Orthorhombic Ru2PtCuAl2 from first principles

The starting structure is that of RuAl (Pm-3m), with 1/3 of the Ru replaced by Pt and 1/3 of the Al replaced by Cu in one ordered arrangement.

Method
r2SCAN: meta-GGA DFT (our DFT code), gave the structure
HSE06: hybrid DFT (our DFT code), at the r2SCAN geometry
PBEsol: plane-wave DFT (our DFT code), relaxed for itself
HISS+SOC: hybrid DFT (our DFT code), at the r2SCAN geometry

Computing times, on virtual CPUs of a shared AMD EPYC server
Method | k-points | One run
r2SCAN (our DFT code) | 10×10×13 | 69 s on 1 CPU
r2SCAN (VASP) | 10×10×13 | not given
PBEsol (our DFT code) | 10×10×13 | 67 s on 1 CPU
mBEEF (VASP) | 10×10×13 | not given
r2SCAN+D3(BJ)-ATM+SOC (our DFT code) | 10×10×13 | 90 s on 2 CPUs
HSE06 (our DFT code) | 10×10×12 | 46 s on 12 CPUs
HISS+SOC (our DFT code) | 10×10×12 | 3.7 min on 16 CPUs
PBEsol+DMFT (w2dynamics) | 12×8×8 | not given
One run is the wall time to compute the 6-atom cell from scratch, at fixed geometry with those k-points, plus any analysis of its bands, orbitals and charges, which differs between methods. DMFT's k-points and times are for primitive cells, which can have fewer atoms, and one run covers its bands and all the iterations of its loop.

HSE06 tends to make a metal's bands too wide and its moments too large, so a GGA is often nearer to measurement. HISS+SOC tends to make a metal's bands too wide and its moments too large, so a GGA is often nearer to measurement. HISS is a doubly range-separated hybrid on PBE, with exact exchange only at middle range. The density of states is a broadened average over interpolated bands, and can be 20% or more from the value at the Fermi level itself.

Structure
data_Ru2PtCuAl2
_symmetry_space_group_name_H-M 'Cmmm'
_symmetry_Int_Tables_number 65
_cell_length_a 4.187
_cell_length_b 12.647
_cell_length_c 3.006
_cell_angle_alpha 90
_cell_angle_beta 90
_cell_angle_gamma 90
loop_
_atom_site_label
_atom_site_fract_x
_atom_site_fract_y
_atom_site_fract_z
Al1 0 0.3296 0
Cu1 0 0 0
Ru1 0 0.1644 0.5
Pt1 0 0.5 0.5

Stability
At 0 K, PBEsol finds no imaginary vibration at the zone centre.

Properties
Formation energy (eV/atom): r2SCAN gives −0.527, PBEsol gives −0.463
Volume per atom (Å³): r2SCAN gives 13.26, PBEsol gives 13.16
Bulk modulus (GPa): PBEsol gives 224
Density of states at E_F (states/eV per atom): r2SCAN gives 0.78, HSE06 gives 0.48, PBEsol gives 0.88, HISS+SOC gives 0.46
Shear modulus (GPa): PBEsol gives 98
Debye temperature from elasticity (K): PBEsol gives 424

It has no band gap in r2SCAN, and the states at the Fermi level are mainly Ru d. It has none in HSE06 or HISS+SOC either. Local-orbital BLYP in the program SIESTA disagrees on the volume per atom, giving 14.34 Å³. Dynamical mean-field theory (PBEsol+DMFT in w2dynamics; U = 9.4 eV and J = 0.98 eV on Cu d; U = 4.7 eV and J = 0.62 eV on Ru d) describes the paramagnet at 600 K. Such results depend on U and J. The paramagnet is a Fermi liquid. It has a mass enhancement of 1.2 and no large unscreened d moment.